Relaxed structures: Li3GaAl2O6

Films of Li3GaAl2O6 with (100) faces were cut to different thicknesses. Each has the bulk's composition, and bare surfaces. Indices refer to the conventional cell of the ordered crystal (C2/m). The in-plane lattice was held at the bulk's, and all atoms relaxed.

The (100) surface of Li3GaAl2O6 (C2/m), 4.3 Å film, relaxed in PBEsol (VASP):
12
Lattice="8.122 0 0 0 2.8389 0 0 0 16.1631" pbc="T T F"
Li 3.531 1.419 6.385
O 1.797 1.419 6.623
O 6.636 1.419 6.8
Al 0.236 1.419 7.217
O 4.16 0 7.753
Li 2.13 0 8.082
Ga 6.191 0 8.082
O 0.1 0 8.41
Al 4.024 1.419 8.946
O 5.747 1.419 9.363
O 2.463 1.419 9.54
Li 0.729 1.419 9.778

The (100) surface of Li3GaAl2O6 (C2/m), 8.7 Å film, relaxed in PBEsol (VASP):
24
Lattice="8.122 0 0 0 2.8389 0 0 0 20.4958" pbc="T T F"
O 1.849 1.419 6.642
Li 3.629 1.419 6.684
O 6.547 1.419 6.671
Al 0.212 1.419 7.059
Ga 6.125 0 7.946
Li 2.121 0 7.996
O 4.148 0 8.095
O 0.057 0 8.182
O 6.021 1.419 9.357
Al 4.141 1.419 9.496
Li 0.191 1.419 9.698
O 2.263 1.419 9.727
O 4.127 0 10.768
Li 6.199 0 10.797
Al 2.249 0 10.999
O 0.369 0 11.139
O 6.333 1.419 12.314
O 2.243 1.419 12.4
Ga 0.266 1.419 12.55
Li 4.27 1.419 12.5
Al 6.178 0 13.437
Li 2.761 0 13.812
O 7.965 0 13.825
O 4.541 0 13.854

The (100) surface of Li3GaAl2O6 (C2/m), 13.0 Å film, relaxed in PBEsol (VASP):
36
Lattice="8.122 0 0 0 2.8389 0 0 0 24.8286" pbc="T T F"
O 1.864 1.419 6.61
Li 3.649 1.419 6.676
O 6.546 1.419 6.677
Al 0.223 1.419 7.022
Li 2.13 0 7.982
Ga 6.145 0 7.965
O 0.072 0 8.146
O 4.171 0 8.104
O 6.042 1.419 9.387
Al 4.16 1.419 9.491
Li 0.121 1.419 9.633
O 2.276 1.419 9.673
O 4.135 0 10.787
Li 6.178 0 10.949
O 0.289 0 11.048
Al 2.229 0 10.951
O 2.204 1.419 12.273
Ga 0.199 1.419 12.414
Li 4.26 1.419 12.414
O 6.317 1.419 12.555
O 0.109 0 13.78
Li 2.342 0 13.88
Al 6.292 0 13.877
O 4.385 0 14.042
Li 0.278 1.419 15.195
O 6.244 1.419 15.155
Al 4.36 1.419 15.337
O 2.478 1.419 15.442
O 0.326 0 16.682
O 4.349 0 16.724
Li 6.391 0 16.847
Ga 2.375 0 16.863
Al 0.175 1.419 17.806
O 1.974 1.419 18.151
Li 4.872 1.419 18.153
O 6.657 1.419 18.219
